ZrIr5P (P4/mmm)

The starting structure is a calculated one from the Alexandria database (agm002378891).

Structure relaxed by r2SCAN in our DFT code. Relaxed separately: the hybrid HSE06 (our DFT code) and PBEsol (our DFT code).

Computing times, on virtual CPUs of a shared AMD EPYC server
Method | k-points | One run
r2SCAN (our DFT code) | 9×9×6 | 45 s on 1 CPU
r2SCAN (VASP) | 9×9×6 | not given
PBEsol (our DFT code) | 9×9×6 | 29 s on 1 CPU
r2SCAN+SOC (our DFT code) | 9×9×6 | 53 s on 2 CPUs
HSE06 (our DFT code) | 7×7×5 | 33 s on 4 CPUs
One run is the wall time to compute the 7-atom cell from scratch, at fixed geometry with those k-points, plus any analysis of its bands, orbitals and charges, which differs between methods.

The formation energy's elemental references include orthorhombic P. The resistivity is only the part that phonons cause in a perfect, ordered crystal, by the Boltzmann equation with harmonic phonons and no thermal expansion. In tests, half of 74 compounds measured 1.1 to 2 times r2SCAN's value, or 1.2 to 2.1 times PBEsol's, in part from their defects. A quarter measured more, carbides often several times as much, and a few about a third less than was computed. Spin-orbit coupling is left out, and can matter with Ir: in tests with Ta, W, Re, Ir and Pt, leaving it out put the resistivity 4 to 36% low. The mean over directions is the inverse of the mean conductivity, and is near a polycrystal's value. HSE06 tends to make a metal's bands too wide and its moments too large, so a GGA is often nearer to measurement.

data_ZrIr5P
_symmetry_space_group_name_H-M 'P4/mmm'
_symmetry_Int_Tables_number 123
_cell_length_a 3.955
_cell_length_b 3.955
_cell_length_c 6.722
_cell_angle_alpha 90
_cell_angle_beta 90
_cell_angle_gamma 90
loop_
_atom_site_label
_atom_site_fract_x
_atom_site_fract_y
_atom_site_fract_z
P1 0.5 0.5 0.5
Zr1 0 0 0
Ir1 0.5 0.5 0
Ir2 0 0.5 0.2949

Property | Method and value
Formation energy (eV/atom) | r2SCAN gives −0.659, HSE06 gives −0.772, PBEsol gives −0.602
Volume per atom (Å³) | r2SCAN gives 15.02, HSE06 gives 14.82, PBEsol gives 14.81
Resistivity from phonons at 300 K (mean over directions), in μΩ cm | PBEsol gives 12.4
Bulk modulus (GPa) | HSE06 gives 305, PBEsol gives 298

It has no band gap in r2SCAN, and the states at the Fermi level are mainly Ir d. It has none in HSE06 either.

At 0 K, PBEsol finds no imaginary vibration in a supercell of 126 atoms.